Relaxed structures: Nb3Pb

One point defect at a time was put into Nb3Pb: Pb-on-Nb antisite; Nb-on-Pb antisite; H interstitial. The perfect cell has 32 atoms. Its lattice was held, and the atoms relaxed.

Nb3Pb (Pm-3n), relaxed in PBE (VASP):
{"group": "Pm-3n", "cell": {"a": 5.369}, "sites": [["Nb", "6d", 0, 0.25, 0.5], ["Pb", "2a", 0, 0, 0]]}

A neutral Pb-on-Nb antisite in Nb3Pb (Pm-3n), 32-atom cell, relaxed in PBE (VASP):
{"group": "I-4m2", "cell": {"a": 10.738, "c": 10.738}, "sites": [["Nb", "2a", 0, 0, 0], ["Nb", "2b", 0, 0, 0.5], ["Nb", "2c", 0, 0.5, 0.25], ["Nb", "4e", 0, 0, 0.2506], ["Nb", "4f", 0, 0.5, 0.0125], ["Nb", "16j", 0.1258, 0.2512, 0.1239], ["Nb", "16j", 0.1261, 0.247, 0.6222], ["Pb", "2d", 0, 0.5, 0.75], ["Pb", "8i", 0, 0.2408, 0.8786], ["Pb", "8i", 0, 0.2484, 0.3733]]}

A neutral Nb-on-Pb antisite in Nb3Pb (Pm-3n), 32-atom cell, relaxed in PBE (VASP):
{"group": "Im-3", "cell": {"a": 10.738}, "sites": [["Nb", "2a", 0, 0, 0], ["Nb", "24g", 0, 0.1221, 0.2458], ["Nb", "24g", 0, 0.3758, 0.2484], ["Pb", "6b", 0, 0, 0.5], ["Pb", "8c", 0.25, 0.25, 0.25]]}

A neutral H interstitial in Nb3Pb (Pm-3n), 32-atom cell, relaxed in PBE (VASP):
{"group": "R32", "cell": {"a": 15.186, "c": 9.299}, "sites": [["H", "3b", 0, 0, 0.5], ["Nb", "9d", 0, 0.3749, 0], ["Nb", "9d", 0, 0.8705, 0], ["Nb", "9e", 0, 0.1251, 0.5], ["Nb", "9e", 0, 0.6248, 0.5], ["Nb", "18f", 0.0415, 0.2092, 0.8347], ["Nb", "18f", 0.0422, 0.8339, 0.3321], ["Pb", "6c", 0, 0, 0.2379], ["Pb", "18f", 0.0016, 0.501, 0.2497]]}
